Relaxed structures: MnFeAl4

In MnFeAl4, a fraction x of the Fe atoms was replaced by Co. Every composition used one cell of 12 atoms with 2 of these sites, and the atoms and the lattice relaxed.

MnFeAl4 (P4/mmm), spin-polarized, relaxed in SOGGA (VASP):
{"group": "P4/mmm", "cell": {"a": 2.985, "c": 8.537}, "sites": [["Al", "2g", 0, 0, 0.3489], ["Al", "2h", 0.5, 0.5, 0.1555], ["Fe", "1d", 0.5, 0.5, 0.5], ["Mn", "1a", 0, 0, 0]]}

Mn2FeCoAl8 (I4/mmm), spin-polarized, relaxed in SOGGA (VASP):
{"group": "I4/mmm", "cell": {"a": 4.239, "c": 16.983}, "sites": [["Al", "4e", 0, 0, 0.1717], ["Al", "4e", 0, 0, 0.3266], ["Al", "8g", 0, 0.5, 0.076], ["Co", "2b", 0, 0, 0.5], ["Fe", "2a", 0, 0, 0], ["Mn", "4d", 0, 0.5, 0.25]]}

Mn2FeCoAl8 (I4/mmm), spin-polarized, relaxed in r2SCAN (our DFT code) (doubtful):
{"group": "I4/mmm", "cell": {"a": 4.29, "c": 17.323}, "sites": [["Al", "4e", 0, 0, 0.1661], ["Al", "4e", 0, 0, 0.3322], ["Al", "8g", 0, 0.5, 0.0734], ["Co", "2b", 0, 0, 0.5], ["Fe", "2a", 0, 0, 0], ["Mn", "4d", 0, 0.5, 0.25]]}

Mn2FeCoAl8 (I4/mmm), spin-polarized, relaxed in HSE06 (our DFT code) (doubtful):
{"group": "I4/mmm", "cell": {"a": 4.257, "c": 17.103}, "sites": [["Al", "4e", 0, 0, 0.1718], ["Al", "4e", 0, 0, 0.3262], ["Al", "8g", 0, 0.5, 0.0742], ["Co", "2b", 0, 0, 0.5], ["Fe", "2a", 0, 0, 0], ["Mn", "4d", 0, 0.5, 0.25]]}

MnCoAl4 (P4/mmm), spin-polarized, relaxed in PBEsol (our DFT code):
{"group": "P4/mmm", "cell": {"a": 3.015, "c": 8.427}, "sites": [["Al", "2g", 0, 0, 0.3455], ["Al", "2h", 0.5, 0.5, 0.1531], ["Co", "1d", 0.5, 0.5, 0.5], ["Mn", "1a", 0, 0, 0]]}

MnCoAl4 (P4/mmm), spin-polarized, relaxed in r2SCAN (our DFT code):
{"group": "P4/mmm", "cell": {"a": 3.021, "c": 8.429}, "sites": [["Al", "2g", 0, 0, 0.3458], ["Al", "2h", 0.5, 0.5, 0.1539], ["Co", "1d", 0.5, 0.5, 0.5], ["Mn", "1a", 0, 0, 0]]}

MnCoAl4 (P4/mmm), spin-polarized, relaxed in HSE06 (our DFT code):
{"group": "P4/mmm", "cell": {"a": 3.021, "c": 8.45}, "sites": [["Al", "2g", 0, 0, 0.3472], ["Al", "2h", 0.5, 0.5, 0.1532], ["Co", "1d", 0.5, 0.5, 0.5], ["Mn", "1a", 0, 0, 0]]}
